Crystal record: BaZn3Al4 (P4/mmm)

This crystal was derived from CaZn3Al4 (P4/mmm) by replacing Ca by Ba.

r2SCAN: meta-GGA DFT, gave the structure
HSE06: hybrid DFT, relaxed for itself
PBEsol: plane-wave DFT, relaxed for itself

Computing times, on virtual CPUs of a shared AMD EPYC server
Method | k-points | One run
r2SCAN | 9×9×5 | 46 s on 1 CPU
PBEsol | 9×9×5 | 24 s on 1 CPU
r2SCAN+SOC | 9×9×5 | 88 s on 1 CPU
HSE06 | 7×7×4 | 39 s on 4 CPUs
HSEsol | 7×7×4 | 38 s on 4 CPUs
One run is the wall time to compute the 8-atom cell from scratch, at fixed geometry with those k-points, plus any analysis of its bands, orbitals and charges, which differs between methods.

The resistivity is only the part that phonons cause in a perfect, ordered crystal, by the Boltzmann equation with harmonic phonons and no thermal expansion. In tests, half of 74 compounds measured 1.1 to 2 times r2SCAN's value, or 1.2 to 2.1 times PBEsol's, in part from their defects. A quarter measured more, carbides often several times as much, and a few about a third less than was computed. The mean over directions is the inverse of the mean conductivity, and is near a polycrystal's value. HSE06 tends to make a metal's bands too wide and its moments too large, so a GGA is often nearer to measurement. The density of states is a broadened average over interpolated bands, and can be 20% or more from the value at the Fermi level itself.

Property | r2SCAN | HSE06 | PBEsol
Formation energy (eV/atom) | −0.183 | −0.146 | −0.162
Volume per atom (Å³) | 20.19 | 20.61 | 19.74
Resistivity from phonons at 300 K (mean over directions), in μΩ cm | 13.0 | n/a | 12.6
Bulk modulus (GPa) | n/a | n/a | 64
Density of states at E_F (states/eV per atom) | 0.32 | 0.35 | 0.35
Shear modulus (GPa) | n/a | n/a | 39

It has no band gap in r2SCAN. It has none in HSE06 or HSEsol either.

At 0 K, r2SCAN finds no imaginary vibration in a supercell of 144 atoms.

{"space_group": "P4/mmm (No. 123)", "abc_angstrom": [4.368, 4.368, 8.465], "angles": [90, 90, 90], "sites": [["Al", "4i", 0, 0.5, 0.33], ["Ba", "1a", 0, 0, 0], ["Zn", "1b", 0, 0, 0.5], ["Zn", "2h", 0.5, 0.5, 0.1552]]}